Ga6AlInAs6Sb2 (Pm)

This crystal was derived from Ga3AlAs3Sb (R3m; itself made from GaAs by substitution) by replacing 50% of the Al by In in an ordered pattern.

How was it computed?
We optimised the atoms and lattice with plane-wave r2SCAN in VASP, keeping the symmetry. We then ran the hybrid HSE06 (VASP) on the result.

Computing times, on virtual CPUs of a shared Intel Xeon server
Method | k-points | One run
r2SCAN (VASP) | 7×4×2 | not given
r2SCAN+D3(BJ) (GPAW) | 7×4×2 | 3.4 min on 8 CPUs
SCAN0 (VASP) | 4×2×1 | not given
HSE06 (VASP) | 4×2×1 | not given
One run is the wall time to compute the 16-atom cell from scratch, at fixed geometry with those k-points, plus any analysis of its bands, orbitals and charges, which differs between methods.

Spin-orbit coupling is left out of the properties listed below, though the crystal holds Sb. Optical values are for the mean permittivity over polarisations, from direct transitions, broadened by 0.1 eV or more, and lack excitons, local fields and phonons. They have a k-mesh of their own (10×6×4), which can leave them a few per cent off. For HSE06 they come from the transitions of r2SCAN, all moved by the difference between the direct gaps, which can jump by a few tenths of an eV where that gap changes its k-point or its bands. The onset of absorption is not the band gap. In tests on known crystals, it was typically 23% too low in PBEsol and 8% too low in r2SCAN, but 9% too high with the hybrid HSE06.

Where are the atoms?
Monoclinic, Pm (No. 6), with a = 7.147 Å, b = 4.130 Å, c = 13.712 Å, β = 100.0°
In 1a (0.748, 0, 0.2413)
Al 1b (0.246, 1/2, 0.2366)
Ga 1a (0.999, 0, 0.9940), 1b (0.495, 1/2, 0.9920), 1a (0.251, 0, 0.7539), 1b (0.750, 1/2, 0.7534), 1b (0.010, 1/2, 0.5163), 1a (0.501, 0, 0.5140)
As 1a (0.072, 0, 0.1766), 1b (0.544, 1/2, 0.1730), 1a (0.311, 0, 0.9349), 1b (0.812, 1/2, 0.9366), 1b (0.067, 1/2, 0.6972), 1a (0.563, 0, 0.6957)
Sb 1a (0.817, 0, 0.4480), 1b (0.313, 1/2, 0.4363)

What does the calculation predict?
Band gap (eV): r2SCAN gives 0.16, HSE06 gives 0.57
Formation energy (eV/atom): r2SCAN gives −0.381
Volume per atom (Å³): r2SCAN gives 24.91
Onset of strong absorption (10 per μm), in eV: r2SCAN gives 2.01, HSE06 gives 2.35

The r2SCAN gap is so narrow that the bands may be crossed or inverted. SCAN0 typically makes a semiconductor's gap 0.7 eV too wide. The hybrid SCAN0 in the program VASP disagrees on the band gap, giving 1.23 eV. GAM in the program VASP disagrees on the formation energy, giving −0.164 eV/atom. mBJ in the program VASP has no result, as it failed a test of convergence. The tight-binding model GFN1-xTB has no result, as it failed a test of convergence.

What is known of its stability?
At 0 K, the machine-learned potential PET-MAD-S 1.6 finds no imaginary vibration in a supercell of 32 atoms.